Relaxed structures: Hf3VP4

In Hf3VP4, every Hf atom was replaced by Sc, Zr or Nb. Each began in the structure of Hf3VP4, and the atoms and the lattice relaxed within its symmetry.

Hf3VP4 (P3m1), spin-polarized, relaxed in PBEsol (our DFT code):
{"group": "P3m1", "cell": {"a": 3.576, "c": 11.897}, "sites": [["Hf", "1a", 0, 0, 0.2726], ["Hf", "1a", 0, 0, 0.9939], ["Hf", "1b", "1/3", "2/3", 0.5182], ["P", "1a", 0, 0, 0.6558], ["P", "1b", "1/3", "2/3", 0.1331], ["P", "1c", "2/3", "1/3", 0.395], ["P", "1c", "2/3", "1/3", 0.8709], ["V", "1b", "1/3", "2/3", 0.7792]]}

Hf3VP4 (P3m1), spin-polarized, relaxed in LDA (GPAW):
{"group": "P3m1", "cell": {"a": 3.557, "c": 11.821}, "sites": [["Hf", "1a", 0, 0, 0.2725], ["Hf", "1a", 0, 0, 0.9939], ["Hf", "1b", "1/3", "2/3", 0.5183], ["P", "1a", 0, 0, 0.6562], ["P", "1b", "1/3", "2/3", 0.1331], ["P", "1c", "2/3", "1/3", 0.395], ["P", "1c", "2/3", "1/3", 0.8705], ["V", "1b", "1/3", "2/3", 0.779]]}

Hf3VP4 (P3m1), spin-polarized, relaxed in HISS (our DFT code) (doubtful):
{"group": "P3m1", "cell": {"a": 3.671, "c": 12.045}, "sites": [["Hf", "1a", 0, 0, 0.2711], ["Hf", "1a", 0, 0, 0], ["Hf", "1b", "1/3", "2/3", 0.5175], ["P", "1a", 0, 0, 0.6466], ["P", "1b", "1/3", "2/3", 0.1365], ["P", "1c", "2/3", "1/3", 0.3927], ["P", "1c", "2/3", "1/3", 0.8799], ["V", "1b", "1/3", "2/3", 0.7742]]}

Hf3VP4 (P3m1), spin-polarized, relaxed in WC (SIESTA):
{"group": "P3m1", "cell": {"a": 3.59, "c": 11.902}, "sites": [["Hf", "1a", 0, 0, 0.2724], ["Hf", "1a", 0, 0, 0.9943], ["Hf", "1b", "1/3", "2/3", 0.5179], ["P", "1a", 0, 0, 0.655], ["P", "1b", "1/3", "2/3", 0.1334], ["P", "1c", "2/3", "1/3", 0.3947], ["P", "1c", "2/3", "1/3", 0.8717], ["V", "1b", "1/3", "2/3", 0.7792]]}

Sc3VP4 (P3m1), relaxed in r2SCAN (our DFT code):
{"group": "P3m1", "cell": {"a": 3.643, "c": 12.214}, "sites": [["P", "1a", 0, 0, 0.6592], ["P", "1b", "1/3", "2/3", 0.1337], ["P", "1c", "2/3", "1/3", 0.3961], ["P", "1c", "2/3", "1/3", 0.8725], ["Sc", "1a", 0, 0, 0.2671], ["Sc", "1a", 0, 0, 0.9993], ["Sc", "1b", "1/3", "2/3", 0.5212], ["V", "1b", "1/3", "2/3", 0.7694]]}

Sc3VP4 (P3m1), relaxed in HSE06 (our DFT code):
{"group": "P3m1", "cell": {"a": 3.639, "c": 12.109}, "sites": [["P", "1a", 0, 0, 0.6607], ["P", "1b", "1/3", "2/3", 0.1332], ["P", "1c", "2/3", "1/3", 0.3968], ["P", "1c", "2/3", "1/3", 0.8707], ["Sc", "1a", 0, 0, 0.2671], ["Sc", "1a", 0, 0, 0.9982], ["Sc", "1b", "1/3", "2/3", 0.5236], ["V", "1b", "1/3", "2/3", 0.7682]]}

Sc3VP4 (P3m1), relaxed in HISS (our DFT code):
{"group": "P3m1", "cell": {"a": 3.674, "c": 12.073}, "sites": [["P", "1a", 0, 0, 0.6582], ["P", "1b", "1/3", "2/3", 0.1342], ["P", "1c", "2/3", "1/3", 0.3966], ["P", "1c", "2/3", "1/3", 0.8719], ["Sc", "1a", 0, 0, 0.0006], ["Sc", "1a", 0, 0, 0.2684], ["Sc", "1b", "1/3", "2/3", 0.5241], ["V", "1b", "1/3", "2/3", 0.7647]]}

Zr3VP4 (P3m1), relaxed in r2SCAN (our DFT code):
{"group": "P3m1", "cell": {"a": 3.646, "c": 12.118}, "sites": [["P", "1a", 0, 0, 0.6571], ["P", "1b", "1/3", "2/3", 0.1326], ["P", "1c", "2/3", "1/3", 0.3954], ["P", "1c", "2/3", "1/3", 0.8694], ["V", "1b", "1/3", "2/3", 0.7795], ["Zr", "1a", 0, 0, 0.2729], ["Zr", "1a", 0, 0, 0.9927], ["Zr", "1b", "1/3", "2/3", 0.5191]]}

Zr3VP4 (P3m1), relaxed in HSE06 (our DFT code):
{"group": "P3m1", "cell": {"a": 3.619, "c": 12.054}, "sites": [["P", "1a", 0, 0, 0.6584], ["P", "1b", "1/3", "2/3", 0.1323], ["P", "1c", "2/3", "1/3", 0.3955], ["P", "1c", "2/3", "1/3", 0.8688], ["V", "1b", "1/3", "2/3", 0.7801], ["Zr", "1a", 0, 0, 0.2728], ["Zr", "1a", 0, 0, 0.9915], ["Zr", "1b", "1/3", "2/3", 0.5192]]}

Zr3VP4 (P3m1), relaxed in HISS (our DFT code):
{"group": "P3m1", "cell": {"a": 3.618, "c": 12.012}, "sites": [["P", "1a", 0, 0, 0.6586], ["P", "1b", "1/3", "2/3", 0.132], ["P", "1c", "2/3", "1/3", 0.3955], ["P", "1c", "2/3", "1/3", 0.869], ["V", "1b", "1/3", "2/3", 0.7813], ["Zr", "1a", 0, 0, 0.2722], ["Zr", "1a", 0, 0, 0.9903], ["Zr", "1b", "1/3", "2/3", 0.5197]]}

Nb3VP4 (P3m1), unstable to distortion according to a learned potential, relaxed in LDA (GPAW):
{"group": "P3m1", "cell": {"a": 3.41, "c": 11.847}, "sites": [["Nb", "1a", 0, 0, 0.2661], ["Nb", "1a", 0, 0, 0.9969], ["Nb", "1b", "1/3", "2/3", 0.5225], ["P", "1a", 0, 0, 0.654], ["P", "1b", "1/3", "2/3", 0.1329], ["P", "1c", "2/3", "1/3", 0.3936], ["P", "1c", "2/3", "1/3", 0.875], ["V", "1b", "1/3", "2/3", 0.7776]]}

Nb3VP4 (P3m1), unstable to distortion according to a learned potential, relaxed in r2SCAN (our DFT code):
{"group": "P3m1", "cell": {"a": 3.469, "c": 11.974}, "sites": [["Nb", "1a", 0, 0, 0.2657], ["Nb", "1a", 0, 0, 0.9964], ["Nb", "1b", "1/3", "2/3", 0.5231], ["P", "1a", 0, 0, 0.653], ["P", "1b", "1/3", "2/3", 0.1329], ["P", "1c", "2/3", "1/3", 0.3932], ["P", "1c", "2/3", "1/3", 0.8754], ["V", "1b", "1/3", "2/3", 0.7788]]}

Nb3VP4 (P3m1), unstable to distortion according to a learned potential, relaxed in HSE06 (our DFT code):
{"group": "P3m1", "cell": {"a": 3.425, "c": 11.988}, "sites": [["Nb", "1a", 0, 0, 0.2645], ["Nb", "1a", 0, 0, 0.9954], ["Nb", "1b", "1/3", "2/3", 0.524], ["P", "1a", 0, 0, 0.6546], ["P", "1b", "1/3", "2/3", 0.1322], ["P", "1c", "2/3", "1/3", 0.3934], ["P", "1c", "2/3", "1/3", 0.8748], ["V", "1b", "1/3", "2/3", 0.7797]]}

Nb3VP4 (P3m1), unstable to distortion according to a learned potential, relaxed in HISS (our DFT code):
{"group": "P3m1", "cell": {"a": 3.411, "c": 11.955}, "sites": [["Nb", "1a", 0, 0, 0.2642], ["Nb", "1a", 0, 0, 0.9947], ["Nb", "1b", "1/3", "2/3", 0.5244], ["P", "1a", 0, 0, 0.6549], ["P", "1b", "1/3", "2/3", 0.132], ["P", "1c", "2/3", "1/3", 0.3934], ["P", "1c", "2/3", "1/3", 0.8744], ["V", "1b", "1/3", "2/3", 0.7805]]}

Nb3VP4 (P3m1), unstable to distortion according to a learned potential, relaxed in WC (SIESTA):
{"group": "P3m1", "cell": {"a": 3.439, "c": 11.993}, "sites": [["Nb", "1a", 0, 0, 0.2657], ["Nb", "1a", 0, 0, 0.997], ["Nb", "1b", "1/3", "2/3", 0.5227], ["P", "1a", 0, 0, 0.6533], ["P", "1b", "1/3", "2/3", 0.1329], ["P", "1c", "2/3", "1/3", 0.3933], ["P", "1c", "2/3", "1/3", 0.8759], ["V", "1b", "1/3", "2/3", 0.7777]]}

Nb3VP4 (P3m1), held on the lattice of Hf3VP4, relaxed in PBEsol (our DFT code):
{"group": "P3m1", "cell": {"a": 3.576, "c": 11.897}, "sites": [["Nb", "1a", 0, 0, 0.268], ["Nb", "1a", 0, 0, 0.9963], ["Nb", "1b", "1/3", "2/3", 0.521], ["P", "1a", 0, 0, 0.6523], ["P", "1b", "1/3", "2/3", 0.1331], ["P", "1c", "2/3", "1/3", 0.393], ["P", "1c", "2/3", "1/3", 0.8751], ["V", "1b", "1/3", "2/3", 0.7798]]}

Nb3VP4 (P3m1), held on the lattice of Hf3VP4, relaxed in r2SCAN (our DFT code):
{"group": "P3m1", "cell": {"a": 3.651, "c": 11.951}, "sites": [["Nb", "1a", 0, 0, 0.2713], ["Nb", "1a", 0, 0, 0.9971], ["Nb", "1b", "1/3", "2/3", 0.5185], ["P", "1a", 0, 0, 0.6489], ["P", "1b", "1/3", "2/3", 0.1338], ["P", "1c", "2/3", "1/3", 0.392], ["P", "1c", "2/3", "1/3", 0.8756], ["V", "1b", "1/3", "2/3", 0.7813]]}

Nb3VP4 (P3m1), held on the lattice of Hf3VP4, relaxed in HSE06 (our DFT code):
{"group": "P3m1", "cell": {"a": 3.665, "c": 11.962}, "sites": [["Nb", "1a", 0, 0, 0.2833], ["Nb", "1a", 0, 0, 0.9956], ["Nb", "1b", "1/3", "2/3", 0.5078], ["P", "1a", 0, 0, 0.6461], ["P", "1b", "1/3", "2/3", 0.133], ["P", "1c", "2/3", "1/3", 0.3913], ["P", "1c", "2/3", "1/3", 0.8739], ["V", "1b", "1/3", "2/3", 0.7874]]}

Nb3VP4 (P3m1), held on the lattice of Hf3VP4, relaxed in HISS (our DFT code):
{"group": "P3m1", "cell": {"a": 3.671, "c": 12.049}, "sites": [["Nb", "1a", 0, 0, 0.2869], ["Nb", "1a", 0, 0, 0.9938], ["Nb", "1b", "1/3", "2/3", 0.5067], ["P", "1a", 0, 0, 0.64], ["P", "1b", "1/3", "2/3", 0.1288], ["P", "1c", "2/3", "1/3", 0.3886], ["P", "1c", "2/3", "1/3", 0.8766], ["V", "1b", "1/3", "2/3", 0.7973]]}
